Relaxed structures: In8P5As2Sb

The amount of Se in In8P5As2Sb was varied, by putting it in place of one As atom (site 2 of 2) in cells of 48 and 32 atoms. In each cell the atoms and the lattice relaxed.

In8P5As2Sb (Amm2), relaxed in GAM (VASP):
{"group": "Amm2", "cell": {"a": 8.666, "b": 8.662, "c": 12.265}, "sites": [["As", "2a", 0, 0, 0.6254], ["As", "2b", 0.5, 0, 0.1254], ["In", "4c", 0.2381, 0, 0.4899], ["In", "4c", 0.2415, 0, 0.9979], ["In", "4d", 0, 0.2442, 0.2496], ["In", "4e", 0.5, 0.2418, 0.2627], ["P", "2a", 0, 0, 0.1248], ["P", "8f", 0.244, 0.2499, 0.8749], ["Sb", "2b", 0.5, 0, 0.6247]]}

In8P5As2Sb (Amm2), relaxed in HSE06 (our DFT code):
{"group": "Amm2", "cell": {"a": 8.532, "b": 8.53, "c": 12.067}, "sites": [["As", "2a", 0, 0, 0.6256], ["As", "2b", 0.5, 0, 0.125], ["In", "4c", 0.2382, 0, 0.4912], ["In", "4c", 0.2439, 0, 0.9987], ["In", "4d", 0, 0.2461, 0.2491], ["In", "4e", 0.5, 0.2409, 0.2612], ["P", "2a", 0, 0, 0.1249], ["P", "8f", 0.2445, 0.2493, 0.8749], ["Sb", "2b", 0.5, 0, 0.6248]]}

Se substituting for As (site 2 of 2) in In8P5As2Sb (Amm2), 16.7% Se, relaxed in r2SCAN (our DFT code):
{"group": "C2", "cell": {"a": 19.121, "b": 12.111, "c": 12.103, "beta": 108.22}, "sites": [["As", "2b", 0, 0.6247, 0.5], ["As", "4c", 0.166, 0.1249, 0.8328], ["As", "4c", 0.1672, 0.1254, 0.3331], ["In", "4c", 0.0798, 0.7613, 0.6589], ["In", "4c", 0.081, 0.999, 0.9188], ["In", "4c", 0.082, 0.4861, 0.9178], ["In", "4c", 0.0821, 0.2473, 0.1641], ["In", "4c", 0.0855, 0.4984, 0.4157], ["In", "4c", 0.0862, 0.2612, 0.6727], ["In", "4c", 0.0878, 0.9912, 0.4128], ["In", "4c", 0.0886, 0.754, 0.1767], ["In", "4c", 0.2457, 0.2609, 0.9924], ["In", "4c", 0.2467, 0.9909, 0.254], ["In", "4c", 0.249, 0.4985, 0.2524], ["In", "4c", 0.249, 0.749, 0.4976], ["P", "2a", 0, 0.1248, 0], ["P", "4c", 0.0012, 0.8754, 0.2476], ["P", "4c", 0.0032, 0.375, 0.249], ["P", "4c", 0.1649, 0.3751, 0.0871], ["P", "4c", 0.1649, 0.8755, 0.0837], ["P", "4c", 0.1671, 0.6237, 0.3339], ["P", "4c", 0.1682, 0.3749, 0.5812], ["P", "4c", 0.1688, 0.8749, 0.5816], ["Sb", "2b", 0, 0.1248, 0.5], ["Sb", "4c", 0.1665, 0.6271, 0.8337], ["Se", "2a", 0, 0.6263, 0]]}

Se substituting for As (site 2 of 2) in In8P5As2Sb (Amm2), 16.7% Se, relaxed in PBEsol (our DFT code):
{"group": "C2", "cell": {"a": 19.029, "b": 12.054, "c": 12.042, "beta": 108.22}, "sites": [["As", "2b", 0, 0.6246, 0.5], ["As", "4c", 0.166, 0.1249, 0.8327], ["As", "4c", 0.1673, 0.1254, 0.3332], ["In", "4c", 0.0799, 0.7615, 0.6589], ["In", "4c", 0.081, 0.999, 0.9188], ["In", "4c", 0.0819, 0.4862, 0.9179], ["In", "4c", 0.082, 0.2473, 0.164], ["In", "4c", 0.0856, 0.4984, 0.4156], ["In", "4c", 0.0861, 0.2615, 0.6726], ["In", "4c", 0.0878, 0.9909, 0.4127], ["In", "4c", 0.0884, 0.7539, 0.1765], ["In", "4c", 0.2456, 0.2612, 0.9924], ["In", "4c", 0.2467, 0.9904, 0.2539], ["In", "4c", 0.2489, 0.749, 0.4974], ["In", "4c", 0.2489, 0.4985, 0.2525], ["P", "2a", 0, 0.1249, 0], ["P", "4c", 0.001, 0.8754, 0.2475], ["P", "4c", 0.0033, 0.375, 0.2492], ["P", "4c", 0.1649, 0.8755, 0.0834], ["P", "4c", 0.165, 0.3751, 0.0874], ["P", "4c", 0.1671, 0.6237, 0.3339], ["P", "4c", 0.1682, 0.3749, 0.5811], ["P", "4c", 0.1689, 0.8749, 0.5817], ["Sb", "2b", 0, 0.1246, 0.5], ["Sb", "4c", 0.1666, 0.6271, 0.8337], ["Se", "2a", 0, 0.6264, 0]]}

Se substituting for As (site 2 of 2) in In8P5As2Sb (Amm2), 16.7% Se, relaxed in GAM (VASP):
{"group": "C2", "cell": {"a": 19.412, "b": 12.31, "c": 12.283, "beta": 108.24}, "sites": [["As", "2b", 0, 0.6255, 0.5], ["As", "4c", 0.1661, 0.1253, 0.8329], ["As", "4c", 0.1671, 0.125, 0.3331], ["In", "4c", 0.0801, 0.9983, 0.9196], ["In", "4c", 0.0802, 0.7627, 0.66], ["In", "4c", 0.0814, 0.2482, 0.1628], ["In", "4c", 0.0823, 0.484, 0.9176], ["In", "4c", 0.086, 0.2624, 0.6717], ["In", "4c", 0.0862, 0.4982, 0.4144], ["In", "4c", 0.0878, 0.9901, 0.4133], ["In", "4c", 0.0893, 0.7552, 0.1783], ["In", "4c", 0.2466, 0.2618, 0.9932], ["In", "4c", 0.2468, 0.9897, 0.2543], ["In", "4c", 0.2478, 0.498, 0.253], ["In", "4c", 0.2485, 0.75, 0.4969], ["P", "2a", 0, 0.1248, 0], ["P", "4c", 0.0018, 0.8754, 0.248], ["P", "4c", 0.0029, 0.3747, 0.2484], ["P", "4c", 0.1647, 0.3746, 0.0864], ["P", "4c", 0.1649, 0.8755, 0.0847], ["P", "4c", 0.1671, 0.6243, 0.3338], ["P", "4c", 0.1685, 0.3752, 0.5811], ["P", "4c", 0.1688, 0.8751, 0.5815], ["Sb", "2b", 0, 0.1247, 0.5], ["Sb", "4c", 0.1663, 0.6264, 0.8335], ["Se", "2a", 0, 0.6254, 0]]}

Se substituting for As (site 2 of 2) in In8P5As2Sb (Amm2), 16.7% Se, relaxed in HSE06 (our DFT code):
{"group": "C2", "cell": {"a": 19.1, "b": 12.104, "c": 12.097, "beta": 108.22}, "sites": [["As", "2b", 0, 0.6247, 0.5], ["As", "4c", 0.166, 0.125, 0.8329], ["As", "4c", 0.1672, 0.1253, 0.3331], ["In", "4c", 0.0799, 0.7613, 0.6591], ["In", "4c", 0.081, 0.999, 0.9188], ["In", "4c", 0.082, 0.2475, 0.164], ["In", "4c", 0.082, 0.4861, 0.9178], ["In", "4c", 0.0856, 0.4984, 0.4156], ["In", "4c", 0.0862, 0.2612, 0.6726], ["In", "4c", 0.0877, 0.9912, 0.413], ["In", "4c", 0.0886, 0.7541, 0.1768], ["In", "4c", 0.2458, 0.2609, 0.9926], ["In", "4c", 0.2467, 0.9908, 0.254], ["In", "4c", 0.2489, 0.4984, 0.2524], ["In", "4c", 0.2489, 0.7491, 0.4976], ["P", "2a", 0, 0.1248, 0], ["P", "4c", 0.0012, 0.8754, 0.2477], ["P", "4c", 0.0031, 0.375, 0.249], ["P", "4c", 0.1649, 0.3751, 0.087], ["P", "4c", 0.165, 0.8755, 0.0837], ["P", "4c", 0.1671, 0.6237, 0.3339], ["P", "4c", 0.1682, 0.3749, 0.5813], ["P", "4c", 0.1687, 0.875, 0.5816], ["Sb", "2b", 0, 0.1248, 0.5], ["Sb", "4c", 0.1665, 0.627, 0.8337], ["Se", "2a", 0, 0.6262, 0]]}

Se substituting for As (site 2 of 2) in In8P5As2Sb (Amm2), 25% Se, relaxed in r2SCAN (our DFT code):
{"group": "Imm2", "cell": {"a": 8.575, "b": 17.143, "c": 12.129}, "sites": [["As", "2b", 0, 0.5, 0.6251], ["As", "4d", 0, 0.2497, 0.1244], ["In", "4c", 0.2351, 0.5, 0.2547], ["In", "4c", 0.2453, 0, 0.2476], ["In", "4d", 0, 0.1217, 0.9995], ["In", "4d", 0, 0.123, 0.4858], ["In", "4d", 0, 0.3769, 0.9988], ["In", "4d", 0, 0.3805, 0.4915], ["In", "8e", 0.238, 0.2497, 0.2614], ["P", "2a", 0, 0, 0.1244], ["P", "2b", 0, 0.5, 0.1223], ["P", "8e", 0.2478, 0.3785, 0.8741], ["P", "8e", 0.2486, 0.123, 0.8753], ["Sb", "4d", 0, 0.2496, 0.6271], ["Se", "2a", 0, 0, 0.6262]]}

Se substituting for As (site 2 of 2) in In8P5As2Sb (Amm2), 25% Se, relaxed in PBEsol (our DFT code):
{"group": "Imm2", "cell": {"a": 8.539, "b": 17.045, "c": 12.063}, "sites": [["As", "2b", 0, 0.5, 0.6253], ["As", "4d", 0, 0.2496, 0.1245], ["In", "4c", 0.2353, 0.5, 0.2542], ["In", "4c", 0.2452, 0, 0.2476], ["In", "4d", 0, 0.1215, 0.9993], ["In", "4d", 0, 0.1229, 0.486], ["In", "4d", 0, 0.3769, 0.9987], ["In", "4d", 0, 0.3806, 0.4908], ["In", "8e", 0.2381, 0.2496, 0.2616], ["P", "2a", 0, 0, 0.1248], ["P", "2b", 0, 0.5, 0.1221], ["P", "8e", 0.2476, 0.3785, 0.8743], ["P", "8e", 0.2483, 0.123, 0.8753], ["Sb", "4d", 0, 0.2498, 0.6272], ["Se", "2a", 0, 0, 0.6263]]}

Se substituting for As (site 2 of 2) in In8P5As2Sb (Amm2), 25% Se, relaxed in GAM (VASP):
{"group": "Imm2", "cell": {"a": 8.704, "b": 17.408, "c": 12.341}, "sites": [["As", "2b", 0, 0.5, 0.3748], ["As", "4d", 0, 0.2497, 0.8753], ["In", "4c", 0.233, 0.5, 0.7441], ["In", "4c", 0.2432, 0, 0.7514], ["In", "4d", 0, 0.1203, 0.001], ["In", "4d", 0, 0.1234, 0.5162], ["In", "4d", 0, 0.3784, 0.0016], ["In", "4d", 0, 0.3805, 0.5095], ["In", "8e", 0.2392, 0.2501, 0.7375], ["P", "2a", 0, 0, 0.8756], ["P", "2b", 0, 0.5, 0.8766], ["P", "8e", 0.2486, 0.3785, 0.1261], ["P", "8e", 0.2493, 0.1224, 0.1246], ["Sb", "4d", 0, 0.2495, 0.3734], ["Se", "2a", 0, 0, 0.3747]]}

Se substituting for As (site 2 of 2) in In8P5As2Sb (Amm2), 25% Se, relaxed in HSE06 (our DFT code):
{"group": "Imm2", "cell": {"a": 8.584, "b": 17.098, "c": 12.124}, "sites": [["As", "2b", 0, 0.5, 0.3748], ["As", "4d", 0, 0.2495, 0.875], ["In", "4c", 0.2355, 0.5, 0.7459], ["In", "4c", 0.2454, 0, 0.7523], ["In", "4d", 0, 0.1215, 0.001], ["In", "4d", 0, 0.1233, 0.5143], ["In", "4d", 0, 0.3769, 0.0011], ["In", "4d", 0, 0.3806, 0.5091], ["In", "8e", 0.2386, 0.2497, 0.7388], ["P", "2a", 0, 0, 0.8752], ["P", "2b", 0, 0.5, 0.8772], ["P", "8e", 0.248, 0.3784, 0.1254], ["P", "8e", 0.2487, 0.123, 0.1247], ["Sb", "4d", 0, 0.2499, 0.3729], ["Se", "2a", 0, 0, 0.3743]]}
